Relaxed structures: Sn12Ge29As

A second As atom was put on Ge sites at different distances from the first, in As-doped Sn2Ge5. All runs used one cell of 42 atoms, in which the atoms and the lattice relaxed.

Sn12Ge29As (Cm), relaxed in r2SCAN:
{"group": "Cm", "cell": {"a": 7.301, "b": 12.62, "c": 24.25, "beta": 95.84}, "sites": [["As", "2a", 0.2277, 0.5, 0.1829], ["Ge", "2a", 0.0089, 0, 0.0311], ["Ge", "2a", 0.0832, 0.5, 0.7486], ["Ge", "2a", 0.1169, 0.5, 0.8507], ["Ge", "2a", 0.1553, 0, 0.4662], ["Ge", "2a", 0.1892, 0, 0.5682], ["Ge", "2a", 0.2618, 0.5, 0.2865], ["Ge", "2a", 0.3325, 0, 0], ["Ge", "2a", 0.4059, 0.5, 0.7174], ["Ge", "2a", 0.4785, 0, 0.4352], ["Ge", "4b", 0.0119, 0.3344, 0.0312], ["Ge", "4b", 0.0831, 0.1667, 0.7485], ["Ge", "4b", 0.1168, 0.1667, 0.8506], ["Ge", "4b", 0.1551, 0.3332, 0.4662], ["Ge", "4b", 0.1891, 0.3332, 0.5682], ["Ge", "4b", 0.2281, 0.1667, 0.1841], ["Ge", "4b", 0.2616, 0.1667, 0.2857], ["Ge", "4b", 0.334, 0.3327, 0], ["Ge", "4b", 0.4058, 0.1667, 0.7175], ["Ge", "4b", 0.4775, 0.3337, 0.4351], ["Sn", "2a", 0.052, 0, 0.1414], ["Sn", "2a", 0.2967, 0, 0.8895], ["Sn", "2a", 0.3692, 0.5, 0.6072], ["Sn", "2a", 0.4402, 0, 0.325], ["Sn", "4b", 0.0441, 0.3308, 0.1414], ["Sn", "4b", 0.297, 0.3332, 0.8895], ["Sn", "4b", 0.3692, 0.1666, 0.6073], ["Sn", "4b", 0.4425, 0.3326, 0.325]]}

Sn12Ge29As (Cm), relaxed in PBEsol:
{"group": "Cm", "cell": {"a": 7.288, "b": 12.595, "c": 24.211, "beta": 95.84}, "sites": [["As", "2a", 0.2277, 0.5, 0.1827], ["Ge", "2a", 0.0087, 0, 0.0309], ["Ge", "2a", 0.0832, 0.5, 0.7485], ["Ge", "2a", 0.1168, 0.5, 0.8508], ["Ge", "2a", 0.1555, 0, 0.466], ["Ge", "2a", 0.1892, 0, 0.5681], ["Ge", "2a", 0.2618, 0.5, 0.2863], ["Ge", "2a", 0.3322, 0, 0], ["Ge", "2a", 0.4059, 0.5, 0.7175], ["Ge", "2a", 0.4787, 0, 0.4353], ["Ge", "4b", 0.0119, 0.3344, 0.031], ["Ge", "4b", 0.0831, 0.1667, 0.7483], ["Ge", "4b", 0.1167, 0.1667, 0.8505], ["Ge", "4b", 0.1551, 0.3331, 0.466], ["Ge", "4b", 0.189, 0.3332, 0.5682], ["Ge", "4b", 0.2281, 0.1667, 0.1841], ["Ge", "4b", 0.2617, 0.1667, 0.2858], ["Ge", "4b", 0.3342, 0.3326, 0.0001], ["Ge", "4b", 0.4058, 0.1667, 0.7176], ["Ge", "4b", 0.4775, 0.3338, 0.4352], ["Sn", "2a", 0.0518, 0, 0.1411], ["Sn", "2a", 0.2966, 0, 0.8897], ["Sn", "2a", 0.3693, 0.5, 0.6073], ["Sn", "2a", 0.4405, 0, 0.3251], ["Sn", "4b", 0.0441, 0.3308, 0.1412], ["Sn", "4b", 0.2971, 0.3332, 0.8897], ["Sn", "4b", 0.3693, 0.1666, 0.6075], ["Sn", "4b", 0.4426, 0.3327, 0.3251]]}

Sn6Ge14As (Cm), close pair, relaxed in r2SCAN:
{"group": "Cm", "cell": {"a": 7.261, "b": 12.568, "c": 24.531, "beta": 95.8}, "sites": [["As", "2a", 0.4061, 0.5, 0.708], ["As", "2a", 0.4382, 0.5, 0.8253], ["Ge", "2a", 0.013, 0.5, 0.5307], ["Ge", "2a", 0.0503, 0, 0.1512], ["Ge", "2a", 0.0841, 0, 0.2517], ["Ge", "2a", 0.153, 0.5, 0.9718], ["Ge", "2a", 0.1913, 0, 0.5615], ["Ge", "2a", 0.2603, 0.5, 0.2818], ["Ge", "2a", 0.3312, 0, 0.0027], ["Ge", "2a", 0.479, 0, 0.43], ["Ge", "4b", 0.0112, 0.1662, 0.5309], ["Ge", "4b", 0.0495, 0.3332, 0.1502], ["Ge", "4b", 0.0834, 0.3332, 0.251], ["Ge", "4b", 0.1566, 0.1677, 0.9714], ["Ge", "4b", 0.1877, 0.3323, 0.5618], ["Ge", "4b", 0.2611, 0.1668, 0.2825], ["Ge", "4b", 0.3333, 0.3339, 0.0025], ["Ge", "4b", 0.4069, 0.1665, 0.7153], ["Ge", "4b", 0.4374, 0.1665, 0.818], ["Ge", "4b", 0.4772, 0.334, 0.4301], ["Sn", "2a", 0.1149, 0.5, 0.863], ["Sn", "2a", 0.2293, 0, 0.6702], ["Sn", "2a", 0.2971, 0.5, 0.3904], ["Sn", "2a", 0.3685, 0, 0.1117], ["Sn", "4b", 0.1206, 0.1684, 0.8625], ["Sn", "4b", 0.2236, 0.3316, 0.6707], ["Sn", "4b", 0.2979, 0.1668, 0.3914], ["Sn", "4b", 0.3703, 0.334, 0.1116]]}

Sn6Ge14As (Cm), close pair, relaxed in PBEsol:
{"group": "Cm", "cell": {"a": 7.253, "b": 12.549, "c": 24.461, "beta": 95.77}, "sites": [["As", "2a", 0.2273, 0.5, 0.1769], ["As", "2a", 0.2618, 0.5, 0.2897], ["Ge", "2a", 0.0116, 0, 0.0286], ["Ge", "2a", 0.0824, 0.5, 0.7481], ["Ge", "2a", 0.1156, 0.5, 0.849], ["Ge", "2a", 0.1552, 0, 0.4686], ["Ge", "2a", 0.1884, 0, 0.5697], ["Ge", "2a", 0.3339, 0, 0.9979], ["Ge", "2a", 0.4065, 0.5, 0.7183], ["Ge", "2a", 0.4774, 0, 0.438], ["Ge", "4b", 0.0097, 0.3328, 0.0287], ["Ge", "4b", 0.0832, 0.1668, 0.7489], ["Ge", "4b", 0.1166, 0.1668, 0.85], ["Ge", "4b", 0.156, 0.3336, 0.4685], ["Ge", "4b", 0.1899, 0.334, 0.5696], ["Ge", "4b", 0.2284, 0.1666, 0.182], ["Ge", "4b", 0.2608, 0.1666, 0.2846], ["Ge", "4b", 0.3329, 0.3336, 0.998], ["Ge", "4b", 0.4055, 0.1668, 0.7176], ["Ge", "4b", 0.4794, 0.3328, 0.4379], ["Sn", "2a", 0.0505, 0, 0.1375], ["Sn", "2a", 0.2974, 0, 0.8888], ["Sn", "2a", 0.3702, 0.5, 0.6096], ["Sn", "2a", 0.4386, 0, 0.3292], ["Sn", "4b", 0.0448, 0.3315, 0.1377], ["Sn", "4b", 0.2959, 0.334, 0.8888], ["Sn", "4b", 0.3693, 0.1668, 0.6086], ["Sn", "4b", 0.4443, 0.3315, 0.329]]}

Sn6Ge14As (Cm), middle pair, relaxed in r2SCAN:
{"group": "Cm", "cell": {"a": 7.294, "b": 12.657, "c": 24.343, "beta": 95.65}, "sites": [["As", "4b", 0.2711, 0.3333, 0.816], ["Ge", "2a", 0.0208, 0.5, 0.5637], ["Ge", "2a", 0.0948, 0, 0.2828], ["Ge", "2a", 0.1669, 0.5, 0.0011], ["Ge", "2a", 0.2364, 0, 0.7131], ["Ge", "2a", 0.2704, 0, 0.8146], ["Ge", "2a", 0.3101, 0.5, 0.4313], ["Ge", "2a", 0.3438, 0.5, 0.533], ["Ge", "2a", 0.3849, 0, 0.15], ["Ge", "2a", 0.4179, 0, 0.2518], ["Ge", "2a", 0.4894, 0.5, 0.9705], ["Ge", "4b", 0.0204, 0.1667, 0.5637], ["Ge", "4b", 0.0945, 0.3334, 0.2827], ["Ge", "4b", 0.168, 0.1663, 0.0009], ["Ge", "4b", 0.2358, 0.3334, 0.7119], ["Ge", "4b", 0.3103, 0.1668, 0.4314], ["Ge", "4b", 0.3442, 0.1668, 0.533], ["Ge", "4b", 0.3851, 0.3334, 0.1502], ["Ge", "4b", 0.4181, 0.3334, 0.2519], ["Ge", "4b", 0.4923, 0.1674, 0.9705], ["Sn", "2a", 0.0556, 0.5, 0.6735], ["Sn", "2a", 0.131, 0, 0.3926], ["Sn", "2a", 0.206, 0.5, 0.1115], ["Sn", "2a", 0.4571, 0.5, 0.8604], ["Sn", "4b", 0.0573, 0.1661, 0.6735], ["Sn", "4b", 0.1308, 0.3334, 0.3925], ["Sn", "4b", 0.2056, 0.1668, 0.1114], ["Sn", "4b", 0.4492, 0.1636, 0.8605]]}

Sn6Ge14As (started in Cm), middle pair, relaxed in PBEsol:
42
Lattice="-0.0052 7.2904 -0.0028 6.311 -3.6497 -0.0026 -2.0868 -1.2043 -24.1556" pbc="T T T"
Ge 2.124 -1.205 -24.137
Ge 0.003 2.442 -24.142
Ge 4.217 2.425 -24.145
Sn 2.105 -1.216 -21.472
Sn 0 2.431 -21.476
Sn 4.206 2.428 -21.478
Ge 0.002 0.002 -20.535
Ge 4.209 -0.001 -20.537
Ge 2.103 3.645 -20.538
Ge 0.007 0.005 -18.071
Ge 4.214 0.002 -18.073
Ge 2.108 3.648 -18.073
Ge 4.217 -2.427 -17.333
Ge 2.112 1.219 -17.333
Ge 0.006 4.866 -17.333
Sn 4.217 -2.428 -14.679
Sn 2.111 1.219 -14.679
Sn 0.005 4.865 -14.679
Ge 2.113 -1.211 -13.737
Ge 0.008 2.437 -13.736
Ge 4.214 2.433 -13.738
Ge 2.111 -1.211 -11.275
Ge 0.005 2.436 -11.275
Ge 4.212 2.432 -11.277
Ge 0.01 0.01 -10.54
Ge 4.212 0.001 -10.541
Ge 2.113 3.649 -10.542
Sn 0.01 0.003 -7.884
Sn 4.218 0.005 -7.887
Sn 2.107 3.652 -7.887
Ge 4.219 -2.426 -6.949
Ge 2.113 1.221 -6.949
Ge 0.007 4.867 -6.947
Ge 0.007 4.867 -4.494
As 4.217 -2.429 -4.439
As 2.11 1.22 -4.439
Sn 2.08 -1.23 -3.371
Sn 4.258 2.408 -3.371
Sn 0.009 2.487 -3.369
Ge 2.112 -1.212 -0.711
Ge -0.009 2.414 -0.71
Ge 4.187 2.428 -0.712

Sn6Ge14As (P1), far pair, relaxed in r2SCAN:
42
Lattice="-0.0023 7.2968 -0.0008 6.3184 -3.6505 0.0005 -2.1058 -1.213 -24.2477" pbc="T T T"
Ge 2.111 -1.208 -24.225
Ge -0.005 2.434 -24.226
Ge -2.102 6.078 -24.225
Sn 2.104 -1.218 -21.555
Sn -0.006 2.433 -21.557
Sn 4.205 2.427 -21.555
Ge -0.004 -0.001 -20.621
Ge 4.206 -0.003 -20.613
Ge 2.1 3.646 -20.619
Ge -0.001 0.002 -18.157
Ge 4.21 0 -18.152
Ge 2.103 3.648 -18.154
Ge 4.213 -2.432 -17.409
Ge 2.104 1.217 -17.405
Ge -0.002 4.867 -17.407
Sn 4.213 -2.431 -14.75
Sn 2.106 1.218 -14.744
Sn -0.001 4.868 -14.746
Ge 2.108 -1.215 -13.801
Ge -0.002 2.435 -13.803
Ge 4.211 2.436 -13.803
Ge 2.111 -1.214 -11.337
Ge -0.004 2.429 -11.339
Ge 4.206 2.438 -11.338
Ge -0.001 -0.004 -10.596
Ge 4.22 0.006 -10.598
Ge 2.099 3.655 -10.597
Sn 0.001 0.035 -7.937
Sn 4.171 -0.014 -7.94
Sn 2.128 3.625 -7.936
Ge 4.209 -2.432 -6.912
Ge 2.101 1.215 -6.891
As -0.007 4.865 -6.936
As 4.22 -2.431 -4.386
Ge 2.112 1.218 -4.424
Ge 0.004 4.865 -4.407
Sn 2.084 -1.193 -3.381
Sn 0.041 2.449 -3.378
Sn 4.213 2.399 -3.381
Ge 2.113 -1.223 -0.718
Ge -0.009 2.427 -0.716
Ge 4.213 2.439 -0.719

Sn6Ge14As (P1), far pair, relaxed in PBEsol:
42
Lattice="-0.0019 7.2825 -0.0014 6.3063 -3.643 -0.0003 -2.0973 -1.2084 -24.1857" pbc="T T T"
Ge 2.108 -1.202 -24.17
Ge -0.001 2.429 -24.171
Ge -2.091 6.069 -24.17
Sn 2.101 -1.215 -21.508
Sn -0.003 2.428 -21.509
Sn 4.201 2.424 -21.508
Ge -0.001 0 -20.57
Ge 4.201 -0.002 -20.565
Ge 2.098 3.639 -20.57
Ge 0.003 0.003 -18.107
Ge 4.206 0.001 -18.104
Ge 2.103 3.643 -18.107
Ge 4.209 -2.425 -17.367
Ge 2.105 1.216 -17.365
Ge 0.003 4.859 -17.365
Sn 4.209 -2.423 -14.713
Sn 2.105 1.218 -14.71
Sn 0.004 4.861 -14.709
Ge 2.107 -1.21 -13.763
Ge 0.003 2.432 -13.765
Ge 4.207 2.433 -13.766
Ge 2.11 -1.208 -11.3
Ge 0.001 2.425 -11.302
Ge 4.2 2.435 -11.303
Ge 0 -0.003 -10.568
Ge 4.216 0.007 -10.571
Ge 2.099 3.651 -10.569
Sn 0.001 0.038 -7.915
Sn 4.163 -0.014 -7.918
Sn 2.128 3.62 -7.914
Ge 4.203 -2.425 -6.882
Ge 2.099 1.215 -6.872
As -0.006 4.856 -6.922
As 4.213 -2.426 -4.37
Ge 2.108 1.216 -4.413
Ge 0.004 4.856 -4.409
Sn 2.078 -1.191 -3.374
Sn 0.042 2.446 -3.37
Sn 4.207 2.393 -3.373
Ge 2.107 -1.223 -0.716
Ge -0.011 2.423 -0.714
Ge 4.207 2.434 -0.718
